Relaxed structures: CdGa2O4

In CdGa2O4, every Ga atom was replaced by Al, Sc or In. Each began in the structure of CdGa2O4, and the atoms and the lattice relaxed within its symmetry.

CdGa2O4 (P-42m), relaxed in HSE06 (our DFT code):
{"group": "P-42m", "cell": {"a": 4.353, "c": 5.23}, "sites": [["Cd", "1a", 0, 0, 0], ["Ga", "2f", 0, 0.5, 0.5], ["O", "4n", 0.2469, 0.2469, 0.3023]]}

CdGa2O4 (P-42m), relaxed in LDA (GPAW):
{"group": "P-42m", "cell": {"a": 4.348, "c": 5.153}, "sites": [["Cd", "1a", 0, 0, 0], ["Ga", "2f", 0, 0.5, 0.5], ["O", "4n", 0.2502, 0.2502, 0.2915]]}

CdGa2O4 (P-42m), relaxed in B3LYP (our DFT code):
{"group": "P-42m", "cell": {"a": 4.398, "c": 5.266}, "sites": [["Cd", "1a", 0, 0, 0], ["Ga", "2f", 0, 0.5, 0.5], ["O", "4n", 0.246, 0.246, 0.3039]]}

CdAl2O4 (P-42m), relaxed in B3LYP (our DFT code):
{"group": "P-42m", "cell": {"a": 4.257, "c": 5.174}, "sites": [["Al", "2f", 0, 0.5, 0.5], ["Cd", "1a", 0, 0, 0], ["O", "4n", 0.2473, 0.2473, 0.3164]]}

CdSc2O4 (P-42m), unstable to distortion according to a learned potential, relaxed in r2SCAN (our DFT code):
{"group": "P-42m", "cell": {"a": 4.802, "c": 5.002}, "sites": [["Cd", "1a", 0, 0, 0], ["O", "4n", 0.2395, 0.2395, 0.2935], ["Sc", "2f", 0, 0.5, 0.5]]}

CdSc2O4 (P-42m), unstable to distortion according to a learned potential, relaxed in LDA (GPAW):
{"group": "P-42m", "cell": {"a": 4.741, "c": 4.861}, "sites": [["Cd", "1a", 0, 0, 0], ["O", "4n", 0.2405, 0.2405, 0.2913], ["Sc", "2f", 0, 0.5, 0.5]]}

CdSc2O4 (P-42m), unstable to distortion according to a learned potential, relaxed in B3LYP (our DFT code):
{"group": "P-42m", "cell": {"a": 4.832, "c": 5.086}, "sites": [["Cd", "1a", 0, 0, 0], ["O", "4n", 0.2374, 0.2374, 0.2971], ["Sc", "2f", 0, 0.5, 0.5]]}

CdIn2O4 (P-42m), unstable to distortion according to a learned potential, relaxed in HSE06 (our DFT code):
{"group": "P-42m", "cell": {"a": 4.868, "c": 5.178}, "sites": [["Cd", "1a", 0, 0, 0], ["In", "2f", 0, 0.5, 0.5], ["O", "4n", 0.2371, 0.2371, 0.2832]]}

CdIn2O4 (P-42m), unstable to distortion according to a learned potential, relaxed in B3LYP (our DFT code):
{"group": "P-42m", "cell": {"a": 4.921, "c": 5.225}, "sites": [["Cd", "1a", 0, 0, 0], ["In", "2f", 0, 0.5, 0.5], ["O", "4n", 0.2362, 0.2362, 0.2845]]}

CdSc2O4 (P-42m), held on the lattice of CdGa2O4, relaxed in HSE06 (our DFT code):
{"group": "P-42m", "cell": {"a": 4.353, "c": 5.229}, "sites": [["Cd", "1a", 0, 0, 0], ["O", "4n", 0.2518, 0.2518, 0.2785], ["Sc", "2f", 0, 0.5, 0.5]]}

CdSc2O4 (P-42m), held on the lattice of CdGa2O4, relaxed in PBEsol (VASP):
{"group": "P-42m", "cell": {"a": 4.344, "c": 5.224}, "sites": [["Cd", "1a", 0, 0, 0], ["O", "4n", 0.2556, 0.2556, 0.2757], ["Sc", "2f", 0, 0.5, 0.5]]}

CdSc2O4 (P-42m), held on the lattice of CdGa2O4, relaxed in r2SCAN (our DFT code):
{"group": "P-42m", "cell": {"a": 4.336, "c": 5.231}, "sites": [["Cd", "1a", 0, 0, 0], ["O", "4n", 0.2548, 0.2548, 0.2759], ["Sc", "2f", 0, 0.5, 0.5]]}

CdSc2O4 (P-42m), held on the lattice of CdGa2O4, relaxed in B3LYP (our DFT code):
{"group": "P-42m", "cell": {"a": 4.399, "c": 5.265}, "sites": [["Cd", "1a", 0, 0, 0], ["O", "4n", 0.2502, 0.2502, 0.2807], ["Sc", "2f", 0, 0.5, 0.5]]}
